Relaxed structures: Ba2CaTaO6

Biaxial strain was applied to Ba2CaTaO6 in the (001) plane. Positive strain is tensile. Indices refer to the conventional cell of the ordered crystal (C2/m). The atoms and the rest of the lattice relaxed, so that the only stress is the imposed one.

Ba2CaTaO6 (C2/m), relaxed in r2SCAN (VASP):
{"group": "C2/m", "cell": {"a": 10.415, "b": 6.004, "c": 6.052, "beta": 125.35}, "sites": [["Ba", "4i", 0.2495, 0, 0.7475], ["Ca", "2a", 0, 0, 0], ["O", "4i", 0.2314, 0.5, 0.7816], ["O", "8j", 0.0262, 0.2667, 0.2956], ["Ta", "2d", 0, 0.5, 0.5]]}

Ba2CaTaO6 (C2/m), relaxed in MS1 (VASP):
{"group": "C2/m", "cell": {"a": 10.449, "b": 6.029, "c": 6.076, "beta": 125.3}, "sites": [["Ba", "4i", 0.2492, 0, 0.7459], ["Ca", "2a", 0, 0, 0], ["O", "4i", 0.2299, 0.5, 0.7881], ["O", "8j", 0.0307, 0.2675, 0.3015], ["Ta", "2d", 0, 0.5, 0.5]]}

Ba2CaTaO6 (C2/m), -1% biaxial strain in the (001) plane, relaxed in r2SCAN (VASP):
{"group": "C2/m", "cell": {"a": 10.312, "b": 5.944, "c": 6.069, "beta": 124.81}, "sites": [["Ba", "4i", 0.2484, 0, 0.7465], ["Ca", "2a", 0, 0, 0], ["O", "4i", 0.231, 0.5, 0.7834], ["O", "8j", 0.0291, 0.2651, 0.299], ["Ta", "2d", 0, 0.5, 0.5]]}

Ba2CaTaO6 (C2/m), -1% biaxial strain in the (001) plane, relaxed in PBEsol (VASP):
{"group": "C2/m", "cell": {"a": 10.218, "b": 5.884, "c": 6.04, "beta": 124.71}, "sites": [["Ba", "4i", 0.2477, 0, 0.7441], ["Ca", "2a", 0, 0, 0], ["O", "4i", 0.231, 0.5, 0.7947], ["O", "8j", 0.036, 0.2635, 0.306], ["Ta", "2d", 0, 0.5, 0.5]]}

Ba2CaTaO6 (C2/m), -1% biaxial strain in the (001) plane, relaxed in MS1 (VASP):
{"group": "C2/m", "cell": {"a": 10.345, "b": 5.969, "c": 6.09, "beta": 124.73}, "sites": [["Ba", "4i", 0.2478, 0, 0.7445], ["Ca", "2a", 0, 0, 0], ["O", "4i", 0.2295, 0.5, 0.7888], ["O", "8j", 0.0331, 0.2658, 0.3043], ["Ta", "2d", 0, 0.5, 0.5]]}

Ba2CaTaO6 (C2/m), -0.5% biaxial strain in the (001) plane, relaxed in r2SCAN (VASP):
{"group": "C2/m", "cell": {"a": 10.364, "b": 5.974, "c": 6.06, "beta": 125.08}, "sites": [["Ba", "4i", 0.249, 0, 0.747], ["Ca", "2a", 0, 0, 0], ["O", "4i", 0.2312, 0.5, 0.7826], ["O", "8j", 0.0277, 0.2659, 0.2974], ["Ta", "2d", 0, 0.5, 0.5]]}

Ba2CaTaO6 (C2/m), -0.5% biaxial strain in the (001) plane, relaxed in PBEsol (VASP):
{"group": "C2/m", "cell": {"a": 10.269, "b": 5.913, "c": 6.032, "beta": 125.0}, "sites": [["Ba", "4i", 0.2485, 0, 0.7447], ["Ca", "2a", 0, 0, 0], ["O", "4i", 0.2312, 0.5, 0.795], ["O", "8j", 0.0353, 0.2644, 0.305], ["Ta", "2d", 0, 0.5, 0.5]]}

Ba2CaTaO6 (C2/m), -0.5% biaxial strain in the (001) plane, relaxed in MS1 (VASP):
{"group": "C2/m", "cell": {"a": 10.397, "b": 5.999, "c": 6.083, "beta": 125.02}, "sites": [["Ba", "4i", 0.2485, 0, 0.7453], ["Ca", "2a", 0, 0, 0], ["O", "4i", 0.2297, 0.5, 0.7887], ["O", "8j", 0.032, 0.2666, 0.303], ["Ta", "2d", 0, 0.5, 0.5]]}

Ba2CaTaO6 (C2/m), +0.5% biaxial strain in the (001) plane, relaxed in r2SCAN (VASP):
{"group": "C2/m", "cell": {"a": 10.407, "b": 6.034, "c": 6.044, "beta": 125.15}, "sites": [["Ba", "4i", 0.2499, 0.5, 0.2479], ["Ca", "2a", 0, 0, 0], ["O", "4i", 0.2316, 0.5, 0.6825], ["O", "8j", 0.0248, 0.2675, 0.7557], ["Ta", "2d", 0, 0.5, 0.5]]}

Ba2CaTaO6 (C2/m), +0.5% biaxial strain in the (001) plane, relaxed in PBEsol (VASP):
{"group": "C2/m", "cell": {"a": 10.352, "b": 5.973, "c": 6.016, "beta": 125.41}, "sites": [["Ba", "4i", 0.2497, 0, 0.754], ["Ca", "2a", 0, 0, 0], ["O", "4i", 0.2316, 0.5, 0.6687], ["O", "8j", 0.0331, 0.2661, 0.7638], ["Ta", "2d", 0, 0.5, 0.5]]}

Ba2CaTaO6 (C2/m), +0.5% biaxial strain in the (001) plane, relaxed in MS1 (VASP):
{"group": "C2/m", "cell": {"a": 10.454, "b": 6.059, "c": 6.069, "beta": 125.21}, "sites": [["Ba", "4i", 0.2498, 0, 0.7529], ["Ca", "2a", 0, 0, 0], ["O", "4i", 0.2301, 0.5, 0.6726], ["O", "8j", 0.0294, 0.2683, 0.7589], ["Ta", "2d", 0, 0.5, 0.5]]}

Ba2CaTaO6 (C2/m), +1% biaxial strain in the (001) plane, relaxed in r2SCAN (VASP):
{"group": "C2/m", "cell": {"a": 10.371, "b": 6.064, "c": 6.037, "beta": 124.73}, "sites": [["Ba", "4i", 0.2494, 0.5, 0.2474], ["Ca", "2a", 0, 0, 0], ["O", "4i", 0.2317, 0.5, 0.6838], ["O", "8j", 0.0233, 0.2683, 0.7545], ["Ta", "2d", 0, 0.5, 0.5]]}

Ba2CaTaO6 (C2/m), +1% biaxial strain in the (001) plane, relaxed in PBEsol (VASP):
{"group": "C2/m", "cell": {"a": 10.312, "b": 6.003, "c": 6.009, "beta": 124.98}, "sites": [["Ba", "4i", 0.2497, 0.5, 0.2452], ["Ca", "2a", 0, 0, 0], ["O", "4i", 0.2318, 0.5, 0.6693], ["O", "8j", 0.032, 0.2669, 0.7629], ["Ta", "2d", 0, 0.5, 0.5]]}

Ba2CaTaO6 (C2/m), +1% biaxial strain in the (001) plane, relaxed in MS1 (VASP):
{"group": "C2/m", "cell": {"a": 10.417, "b": 6.089, "c": 6.062, "beta": 124.79}, "sites": [["Ba", "4i", 0.2495, 0.5, 0.2467], ["Ca", "2a", 0, 0, 0], ["O", "4i", 0.2303, 0.5, 0.6737], ["O", "8j", 0.028, 0.2691, 0.7578], ["Ta", "2d", 0, 0.5, 0.5]]}

Ba2CaTaO6 (C2/m), +1% biaxial strain in the (001) plane, other dimensions held, relaxed in r2SCAN (VASP):
{"group": "C2/m", "cell": {"a": 10.458, "b": 6.064, "c": 6.073, "beta": 125.14}, "sites": [["Ba", "4i", 0.25, 0.5, 0.2481], ["Ca", "2a", 0, 0, 0], ["O", "4i", 0.231, 0.5, 0.6835], ["O", "8j", 0.0239, 0.2681, 0.7544], ["Ta", "2d", 0, 0.5, 0.5]]}

Ba2CaTaO6 (C2/m), +1% biaxial strain in the (001) plane, other dimensions held, relaxed in PBEsol (VASP):
{"group": "C2/m", "cell": {"a": 10.403, "b": 6.003, "c": 6.044, "beta": 125.4}, "sites": [["Ba", "4i", 0.2495, 0, 0.7539], ["Ca", "2a", 0, 0, 0], ["O", "4i", 0.231, 0.5, 0.6686], ["O", "8j", 0.0328, 0.2666, 0.7629], ["Ta", "2d", 0, 0.5, 0.5]]}

Ba2CaTaO6 (C2/m), +1% biaxial strain in the (001) plane, other dimensions held, relaxed in MS1 (VASP):
{"group": "C2/m", "cell": {"a": 10.504, "b": 6.089, "c": 6.096, "beta": 125.19}, "sites": [["Ba", "4i", 0.2498, 0, 0.7528], ["Ca", "2a", 0, 0, 0], ["O", "4i", 0.2296, 0.5, 0.6734], ["O", "8j", 0.0287, 0.2688, 0.7577], ["Ta", "2d", 0, 0.5, 0.5]]}
